Relaxed structures: Zr2Ti3NbN6

One point defect at a time was put into Zr2Ti3NbN6: Nb-on-Ti antisite (site 3 of 3); Nb-on-Zr antisite (site 2 of 2); Ti-on-Nb antisite. The perfect cell has 48 atoms. Its lattice was held, and the atoms relaxed.

Zr2Ti3NbN6 (P3m1), relaxed in r2SCAN:
{"group": "P3m1", "cell": {"a": 3.098, "c": 15.229}, "sites": [["N", "1a", 0, 0, 0.0765], ["N", "1a", 0, 0, 0.5933], ["N", "1b", "1/3", "2/3", 0.2329], ["N", "1b", "1/3", "2/3", 0.7646], ["N", "1c", "2/3", "1/3", 0.4139], ["N", "1c", "2/3", "1/3", 0.9195], ["Nb", "1c", "2/3", "1/3", 0.6783], ["Ti", "1a", 0, 0, 0.8401], ["Ti", "1b", "1/3", "2/3", 0.999], ["Ti", "1c", "2/3", "1/3", 0.1549], ["Zr", "1a", 0, 0, 0.3236], ["Zr", "1b", "1/3", "2/3", 0.5034]]}

Zr2Ti3NbN6 (P3m1), relaxed in PBEsol:
{"group": "P3m1", "cell": {"a": 3.076, "c": 15.116}, "sites": [["N", "1a", 0, 0, 0.2325], ["N", "1a", 0, 0, 0.7644], ["N", "1b", "1/3", "2/3", 0.0764], ["N", "1b", "1/3", "2/3", 0.594], ["N", "1c", "2/3", "1/3", 0.4138], ["N", "1c", "2/3", "1/3", 0.9195], ["Nb", "1c", "2/3", "1/3", 0.6784], ["Ti", "1a", 0, 0, 0.9989], ["Ti", "1b", "1/3", "2/3", 0.8405], ["Ti", "1c", "2/3", "1/3", 0.1548], ["Zr", "1a", 0, 0, 0.5034], ["Zr", "1b", "1/3", "2/3", 0.3236]]}

Zr2Ti3NbN6 (P3m1), relaxed in r2SCAN+D3(BJ)-ATM:
{"group": "P3m1", "cell": {"a": 3.091, "c": 15.196}, "sites": [["N", "1a", 0, 0, 0.4067], ["N", "1a", 0, 0, 0.9235], ["N", "1b", "1/3", "2/3", 0.0805], ["N", "1b", "1/3", "2/3", 0.5862], ["N", "1c", "2/3", "1/3", 0.2353], ["N", "1c", "2/3", "1/3", 0.7673], ["Nb", "1b", "1/3", "2/3", 0.3216], ["Ti", "1a", 0, 0, 0.1598], ["Ti", "1b", "1/3", "2/3", 0.8452], ["Ti", "1c", "2/3", "1/3", 0.001], ["Zr", "1a", 0, 0, 0.6764], ["Zr", "1c", "2/3", "1/3", 0.4967]]}

A neutral Nb-on-Ti antisite (site 3 of 3) in Zr2Ti3NbN6 (P3m1), 48-atom cell, relaxed in r2SCAN (doubtful: the cells may differ in a second way, such as a distortion that only some of them made, so their differences needn't come from the stated change):
{"group": "P3m1", "cell": {"a": 6.195, "c": 15.229}, "sites": [["N", "1a", 0, 0, 0.0818], ["N", "1a", 0, 0, 0.585], ["N", "1b", "1/3", "2/3", 0.4027], ["N", "1b", "1/3", "2/3", 0.9238], ["N", "1c", "2/3", "1/3", 0.2288], ["N", "1c", "2/3", "1/3", 0.7669], ["N", "3d", 0.0001, 0.5, 0.5857], ["N", "3d", 0.0021, 0.5011, 0.0808], ["N", "3d", 0.1696, 0.3393, 0.2376], ["N", "3d", 0.17, 0.3401, 0.7659], ["N", "3d", 0.331, 0.1655, 0.4085], ["N", "3d", 0.3414, 0.1707, 0.925], ["Nb", "1a", 0, 0, 0.3199], ["Nb", "1a", 0, 0, 0.8458], ["Nb", "3d", 0.5117, 0.0234, 0.3217], ["Ti", "1b", "1/3", "2/3", 0.1598], ["Ti", "1c", "2/3", "1/3", 0.0024], ["Ti", "3d", 0.0005, 0.5003, 0.845], ["Ti", "3d", 0.1662, 0.3323, 0.0008], ["Ti", "3d", 0.331, 0.1655, 0.1603], ["Zr", "1b", "1/3", "2/3", 0.6751], ["Zr", "1c", "2/3", "1/3", 0.4976], ["Zr", "3d", 0.1667, 0.3334, 0.4963], ["Zr", "3d", 0.3326, 0.1663, 0.6758]]}

A neutral Nb-on-Ti antisite (site 3 of 3) in Zr2Ti3NbN6 (P3m1), 48-atom cell, relaxed in PBEsol:
{"group": "P3m1", "cell": {"a": 6.153, "c": 15.116}, "sites": [["N", "1a", 0, 0, 0.081], ["N", "1a", 0, 0, 0.5855], ["N", "1b", "1/3", "2/3", 0.4055], ["N", "1b", "1/3", "2/3", 0.924], ["N", "1c", "2/3", "1/3", 0.2354], ["N", "1c", "2/3", "1/3", 0.7672], ["N", "3d", 0.0005, 0.5003, 0.0813], ["N", "3d", 0.1668, 0.3336, 0.2359], ["N", "3d", 0.1698, 0.3396, 0.7662], ["N", "3d", 0.3329, 0.1664, 0.4059], ["N", "3d", 0.3401, 0.17, 0.9252], ["N", "3d", 0.5003, 0.0006, 0.5856], ["Nb", "1a", 0, 0, 0.3214], ["Nb", "1a", 0, 0, 0.8454], ["Nb", "3d", 0.5007, 0.0014, 0.3215], ["Ti", "1b", "1/3", "2/3", 0.1602], ["Ti", "1c", "2/3", "1/3", 0.0019], ["Ti", "3d", 0.0004, 0.5002, 0.8451], ["Ti", "3d", 0.1669, 0.3339, 0.0016], ["Ti", "3d", 0.333, 0.1665, 0.1603], ["Zr", "1b", "1/3", "2/3", 0.6752], ["Zr", "1c", "2/3", "1/3", 0.496], ["Zr", "3d", "1/6", "1/3", 0.4962], ["Zr", "3d", 0.3332, 0.1666, 0.6757]]}

A neutral Nb-on-Ti antisite (site 3 of 3) in Zr2Ti3NbN6 (P3m1), 48-atom cell, relaxed in r2SCAN+D3(BJ)-ATM (doubtful: the cells may differ in a second way, such as a distortion that only some of them made, so their differences needn't come from the stated change):
{"group": "P3m1", "cell": {"a": 6.182, "c": 15.196}, "sites": [["N", "1a", 0, 0, 0.0817], ["N", "1a", 0, 0, 0.5851], ["N", "1b", "1/3", "2/3", 0.4026], ["N", "1b", "1/3", "2/3", 0.9239], ["N", "1c", "2/3", "1/3", 0.2289], ["N", "1c", "2/3", "1/3", 0.767], ["N", "3d", 0, 0.5, 0.5857], ["N", "3d", 0.002, 0.501, 0.0808], ["N", "3d", 0.1696, 0.3391, 0.2374], ["N", "3d", 0.1701, 0.3401, 0.7661], ["N", "3d", 0.3309, 0.1655, 0.4084], ["N", "3d", 0.3415, 0.1708, 0.9251], ["Nb", "1a", 0, 0, 0.3199], ["Nb", "1a", 0, 0, 0.8459], ["Nb", "3d", 0.5113, 0.0225, 0.3216], ["Ti", "1b", "1/3", "2/3", 0.1597], ["Ti", "1c", "2/3", "1/3", 0.0024], ["Ti", "3d", 0.0005, 0.5003, 0.8451], ["Ti", "3d", 0.1662, 0.3324, 0.0008], ["Ti", "3d", 0.3311, 0.1655, 0.1602], ["Zr", "1b", "1/3", "2/3", 0.6752], ["Zr", "1c", "2/3", "1/3", 0.4975], ["Zr", "3d", 0.1667, 0.3335, 0.4963], ["Zr", "3d", 0.3327, 0.1663, 0.6758]]}

A neutral Nb-on-Zr antisite (site 2 of 2) in Zr2Ti3NbN6 (P3m1), 48-atom cell, relaxed in r2SCAN (doubtful: the cells may differ in a second way, such as a distortion that only some of them made, so their differences needn't come from the stated change):
{"group": "P3m1", "cell": {"a": 6.195, "c": 15.229}, "sites": [["N", "1a", 0, 0, 0.4037], ["N", "1a", 0, 0, 0.9232], ["N", "1b", "1/3", "2/3", 0.2291], ["N", "1b", "1/3", "2/3", 0.7666], ["N", "1c", "2/3", "1/3", 0.0811], ["N", "1c", "2/3", "1/3", 0.5864], ["N", "3d", 0.0007, 0.5003, 0.9225], ["N", "3d", 0.1662, 0.3324, 0.08], ["N", "3d", 0.1672, 0.3344, 0.5866], ["N", "3d", 0.3286, 0.1643, 0.2377], ["N", "3d", 0.3319, 0.166, 0.7665], ["N", "3d", 0.5015, 0.003, 0.4098], ["Nb", "1a", 0, 0, 0.6747], ["Nb", "1c", "2/3", "1/3", 0.321], ["Nb", "3d", 0.1781, 0.3562, 0.3224], ["Ti", "1a", 0, 0, 0.1592], ["Ti", "1b", "1/3", "2/3", 0.001], ["Ti", "1c", "2/3", "1/3", 0.8467], ["Ti", "3d", 0.1643, 0.3286, 0.843], ["Ti", "3d", 0.3342, 0.1671, 0.0006], ["Ti", "3d", 0.5008, 0.0017, 0.1593], ["Zr", "1b", "1/3", "2/3", 0.4977], ["Zr", "3d", 0.3316, 0.1658, 0.498], ["Zr", "3d", 0.5003, 0.0005, 0.6768]]}

A neutral Nb-on-Zr antisite (site 2 of 2) in Zr2Ti3NbN6 (P3m1), 48-atom cell, relaxed in PBEsol (doubtful: the cells may differ in a second way, such as a distortion that only some of them made, so their differences needn't come from the stated change):
{"group": "P3m1", "cell": {"a": 6.153, "c": 15.116}, "sites": [["N", "1a", 0, 0, 0.4031], ["N", "1a", 0, 0, 0.9234], ["N", "1b", "1/3", "2/3", 0.2316], ["N", "1b", "1/3", "2/3", 0.7671], ["N", "1c", "2/3", "1/3", 0.0809], ["N", "1c", "2/3", "1/3", 0.5865], ["N", "3d", 0.0003, 0.5002, 0.9227], ["N", "3d", 0.1662, 0.3325, 0.5872], ["N", "3d", 0.1664, 0.3329, 0.0802], ["N", "3d", 0.33, 0.165, 0.2373], ["N", "3d", 0.3309, 0.1654, 0.7665], ["N", "3d", 0.5009, 0.0018, 0.4083], ["Nb", "1a", 0, 0, 0.6753], ["Nb", "1c", "2/3", "1/3", 0.3216], ["Nb", "3d", 0.1743, 0.3486, 0.3222], ["Ti", "1a", 0, 0, 0.159], ["Ti", "1b", "1/3", "2/3", 0.0009], ["Ti", "1c", "2/3", "1/3", 0.846], ["Ti", "3d", 0.1646, 0.3291, 0.8434], ["Ti", "3d", 0.3338, 0.1669, 0.0008], ["Ti", "3d", 0.5001, 0.0003, 0.1594], ["Zr", "1b", "1/3", "2/3", 0.4978], ["Zr", "3d", 0.3322, 0.1661, 0.4975], ["Zr", "3d", 0.5002, 0.0004, 0.6767]]}

A neutral Nb-on-Zr antisite (site 2 of 2) in Zr2Ti3NbN6 (P3m1), 48-atom cell, relaxed in r2SCAN+D3(BJ)-ATM (doubtful: the cells may differ in a second way, such as a distortion that only some of them made, so their differences needn't come from the stated change):
{"group": "P3m1", "cell": {"a": 6.182, "c": 15.196}, "sites": [["N", "1a", 0, 0, 0.4035], ["N", "1a", 0, 0, 0.9233], ["N", "1b", "1/3", "2/3", 0.2291], ["N", "1b", "1/3", "2/3", 0.7668], ["N", "1c", "2/3", "1/3", 0.0811], ["N", "1c", "2/3", "1/3", 0.5864], ["N", "3d", 0.0007, 0.5004, 0.9226], ["N", "3d", 0.1662, 0.3324, 0.08], ["N", "3d", 0.1671, 0.3343, 0.5867], ["N", "3d", 0.3286, 0.1643, 0.2376], ["N", "3d", 0.3319, 0.1659, 0.7667], ["N", "3d", 0.5015, 0.003, 0.4097], ["Nb", "1a", 0, 0, 0.6748], ["Nb", "1c", "2/3", "1/3", 0.321], ["Nb", "3d", 0.1779, 0.3557, 0.3222], ["Ti", "1a", 0, 0, 0.1591], ["Ti", "1b", "1/3", "2/3", 0.001], ["Ti", "1c", "2/3", "1/3", 0.8467], ["Ti", "3d", 0.1644, 0.3288, 0.8431], ["Ti", "3d", 0.3342, 0.1671, 0.0006], ["Ti", "3d", 0.5008, 0.0016, 0.1592], ["Zr", "1b", "1/3", "2/3", 0.4977], ["Zr", "3d", 0.3316, 0.1658, 0.498], ["Zr", "3d", 0.5002, 0.0005, 0.6769]]}

A neutral Ti-on-Nb antisite in Zr2Ti3NbN6 (P3m1), 48-atom cell, relaxed in r2SCAN (doubtful: the cells may differ in a second way, such as a distortion that only some of them made, so their differences needn't come from the stated change):
{"group": "P3m1", "cell": {"a": 6.195, "c": 15.229}, "sites": [["N", "1a", 0, 0, 0.0806], ["N", "1a", 0, 0, 0.585], ["N", "1b", "1/3", "2/3", 0.4124], ["N", "1b", "1/3", "2/3", 0.9237], ["N", "1c", "2/3", "1/3", 0.2396], ["N", "1c", "2/3", "1/3", 0.7669], ["N", "3d", 0.1612, 0.3225, 0.2365], ["N", "3d", 0.1669, 0.3338, 0.767], ["N", "3d", 0.3284, 0.1642, 0.4025], ["N", "3d", 0.3331, 0.1665, 0.9238], ["N", "3d", 0.5003, 0.0006, 0.0815], ["N", "3d", 0.5004, 0.0007, 0.5855], ["Nb", "3d", 0.021, 0.5105, 0.3214], ["Ti", "1a", 0, 0, 0.3231], ["Ti", "1a", 0, 0, 0.8453], ["Ti", "1b", "1/3", "2/3", 0.1614], ["Ti", "1c", "2/3", "1/3", 0.0009], ["Ti", "3d", 0.1671, 0.3341, 0.0017], ["Ti", "3d", 0.3312, 0.1656, 0.1599], ["Ti", "3d", 0.5004, 0.0008, 0.845], ["Zr", "1b", "1/3", "2/3", 0.6756], ["Zr", "1c", "2/3", "1/3", 0.4939], ["Zr", "3d", 0.1662, 0.3323, 0.4964], ["Zr", "3d", 0.3335, 0.1667, 0.676]]}

A neutral Ti-on-Nb antisite in Zr2Ti3NbN6 (P3m1), 48-atom cell, relaxed in PBEsol:
{"group": "P3m1", "cell": {"a": 6.153, "c": 15.116}, "sites": [["N", "1a", 0, 0, 0.081], ["N", "1a", 0, 0, 0.5854], ["N", "1b", "1/3", "2/3", 0.406], ["N", "1b", "1/3", "2/3", 0.9239], ["N", "1c", "2/3", "1/3", 0.2367], ["N", "1c", "2/3", "1/3", 0.7672], ["N", "3d", 0.0005, 0.5003, 0.0815], ["N", "3d", 0.1629, 0.3257, 0.238], ["N", "3d", 0.1667, 0.3333, 0.7672], ["N", "3d", 0.3265, 0.1633, 0.4033], ["N", "3d", 0.3333, 0.1666, 0.924], ["N", "3d", 0.5002, 0.0005, 0.5854], ["Nb", "3d", 0.0026, 0.5013, 0.3217], ["Ti", "1a", 0, 0, 0.322], ["Ti", "1a", 0, 0, 0.8451], ["Ti", "1b", "1/3", "2/3", 0.1617], ["Ti", "1c", "2/3", "1/3", 0.0016], ["Ti", "3d", 0.167, 0.334, 0.0019], ["Ti", "3d", 0.3321, 0.1661, 0.1602], ["Ti", "3d", 0.5001, 0.0002, 0.845], ["Zr", "1b", "1/3", "2/3", 0.6759], ["Zr", "1c", "2/3", "1/3", 0.4944], ["Zr", "3d", 0.1665, 0.3331, 0.4956], ["Zr", "3d", 0.3335, 0.1668, 0.6759]]}

A neutral Ti-on-Nb antisite in Zr2Ti3NbN6 (P3m1), 48-atom cell, relaxed in r2SCAN+D3(BJ)-ATM (doubtful: the cells may differ in a second way, such as a distortion that only some of them made, so their differences needn't come from the stated change):
{"group": "P3m1", "cell": {"a": 6.182, "c": 15.196}, "sites": [["N", "1a", 0, 0, 0.0805], ["N", "1a", 0, 0, 0.5851], ["N", "1b", "1/3", "2/3", 0.4121], ["N", "1b", "1/3", "2/3", 0.9237], ["N", "1c", "2/3", "1/3", 0.2395], ["N", "1c", "2/3", "1/3", 0.7671], ["N", "3d", 0.1612, 0.3224, 0.2364], ["N", "3d", 0.1669, 0.3338, 0.7671], ["N", "3d", 0.3283, 0.1642, 0.4024], ["N", "3d", 0.3331, 0.1665, 0.9238], ["N", "3d", 0.5003, 0.0005, 0.0815], ["N", "3d", 0.5004, 0.0007, 0.5855], ["Nb", "3d", 0.0203, 0.5101, 0.3214], ["Ti", "1a", 0, 0, 0.3229], ["Ti", "1a", 0, 0, 0.8453], ["Ti", "1b", "1/3", "2/3", 0.1615], ["Ti", "1c", "2/3", "1/3", 0.001], ["Ti", "3d", 0.1671, 0.3343, 0.0017], ["Ti", "3d", 0.3314, 0.1657, 0.1599], ["Ti", "3d", 0.5003, 0.0006, 0.8451], ["Zr", "1b", "1/3", "2/3", 0.6757], ["Zr", "1c", "2/3", "1/3", 0.4939], ["Zr", "3d", 0.1661, 0.3323, 0.4964], ["Zr", "3d", 0.3334, 0.1667, 0.6761]]}
